Computed properties of SnZr5N8 (R-3m)

SnZr5N8 was built from SnGe5N8 (R-3m; itself made from Ge3N4 by substitution) by replacing Ge by Zr.

How was it computed?
VASP relaxed the cell in PBE, with PBE PAW potentials (N, Zr_sv, Sn_d), a 520 eV cutoff, Gaussian smearing of 0.02 eV. That geometry also served for GLLB-SC (GPAW). A copy was also relaxed with the machine-learned potential MACE-MPA-0.

Computing times, on virtual CPUs of a shared server
Method | k-points | One run
PBE (VASP) | 5×5×5 | not given
GLLB-SC (GPAW) | 5×5×5 | 4.5 min on 4 CPUs
MACE-MPA-0 | n/a | under 1 s on 1 CPU
One run is the wall time to compute the 14-atom cell from scratch, at fixed geometry with those k-points, plus any analysis of its bands, orbitals and charges, which differs between methods.

Where are the atoms?
The crystal is trigonal (R-3m). Its primitive cell in fractional coordinates:
a, b, c = 6.443, 6.443, 6.443 Å; α, β, γ = 60.86°, 60.86°, 60.86°
N 0.2561 0.2561 0.7278
N 0.2722 0.7439 0.7439
N 0.7425 0.7425 0.7425
N 0.7439 0.2722 0.7439
N 0.2575 0.2575 0.2575
N 0.2561 0.7278 0.2561
N 0.7439 0.7439 0.2722
N 0.7278 0.2561 0.2561
Zr 0.5 0 0.5
Zr 0 0.5 0.5
Zr 0.5 0.5 0
Zr 0.8748 0.8748 0.8748
Zr 0.1252 0.1252 0.1252
Sn 0.5 0.5 0.5

Sn has 6 N at 2.24 Å.

What is known of its stability?
At 0 K, MACE-MPA-0 finds no imaginary vibration at the zone centre.

What does the calculation predict?
Property | Method and value
Band gap (eV) | PBE gives 1.21, GLLB-SC gives 2.89
Formation energy (eV/atom) | PBE gives −1.190, MACE-MPA-0 gives −1.151
Volume per atom (Å³) | PBE gives 13.77, MACE-MPA-0 gives 13.81
Bulk modulus (GPa) | MACE-MPA-0 gives 154
Harmonic-mean electron mass (m_e) | PBE gives 0.416
Harmonic-mean hole mass (m_e) | PBE gives 0.62

In PBE the gap is indirect; the valence edge is mainly N p; the conduction edge is mainly Zr d.